Crystal record: Rb2KCu3Cl6 (C2/m)

This crystal was built from KCuCl2 (R-3m) by replacing 66.7% of the K by Rb in an ordered pattern.

Method
Structure relaxed by r2SCAN in our DFT code. Also run on that structure: the hybrid HSE06 (VASP) and the hybrid HISS (our DFT code). Relaxed separately: PBEsol (our DFT code).

Computing times, on virtual CPUs of a shared AMD EPYC server
Method | k-points | One run
r2SCAN (our DFT code) | 4×4×4 | 1.8 min on 1 CPU
PBEsol (our DFT code) | 4×4×4 | 69 s on 1 CPU
HISS (our DFT code) | 2×2×2 | 70 s on 1 CPU
HSE06 (VASP) | 2×2×2 | not given
HSE06+BSE (VASP) | 3×3×3 | not given
One run is the wall time to compute the 12-atom cell from scratch, at fixed geometry with those k-points, plus any analysis of its bands, orbitals and charges, which differs between methods. The time of a method with +BSE in its name includes its semilocal bands and screening, but not the run whose gap it borrows.

HISS is a doubly range-separated hybrid on PBE, with exact exchange only at middle range.

Structure
Monoclinic, C2/m (No. 12), with a = 8.642 Å, b = 14.976 Å, c = 7.714 Å, β = 112.0°
Cl 8j (0.409, 0.1597, 0.208), 4i (0.110, 0, 0.792)
Rb 4g (0, 0.1668, 0)
K 2b (0, 1/2, 0)
Cu 4h (0, 0.3412, 1/2), 2c (0, 0, 1/2)

Rb has 6 Cl at 3.29 to 3.30 Å; K has 6 Cl at 3.14 to 3.15 Å.

Properties
Property | Method and value
Band gap (eV) | r2SCAN gives 3.41, HSE06 gives 4.76, PBEsol gives 3.12, HISS gives 5.46
Formation energy (eV/atom) | r2SCAN gives −1.361, PBEsol gives −1.181
Volume per atom (Å³) | r2SCAN gives 38.57, PBEsol gives 38.10
Mean static permittivity | PBEsol gives 3.5
Bulk modulus (GPa) | PBEsol gives 10
Harmonic-mean electron mass (m_e) | r2SCAN gives 0.645, PBEsol gives 0.622
Long-wavelength refractive index | r2SCAN gives 1.48, PBEsol gives 1.50
Shear modulus (GPa) | PBEsol gives 1

In r2SCAN the gap is nearly direct in this ordered cell; the valence edge is mainly Cu d and Cl p. r2SCAN+D4 in our DFT code has no result, as its dispersion term jumps near this geometry. Excitons were added by the Bethe-Salpeter equation (HSE06+BSE, in VASP), on PBEsol bands moved rigidly to the gap of HSE06. A supercell's folded zone can make an indirect gap and its exciton count as direct. In tests, such excitons' binding energies lay up to 35% above those of published calculations. The ions are held still. In a polar crystal their screening weakens the real binding, at times severalfold if it is well under 1 eV. In HSE06+BSE, the lowest direct exciton's binding energy is 2.61 eV. The binding energy counts from the smallest direct gap, and that exciton is dark or weak.

Stability
At 0 K, r2SCAN finds a vibration that is very soft or unstable, though PBEsol finds no imaginary vibration at the zone centre.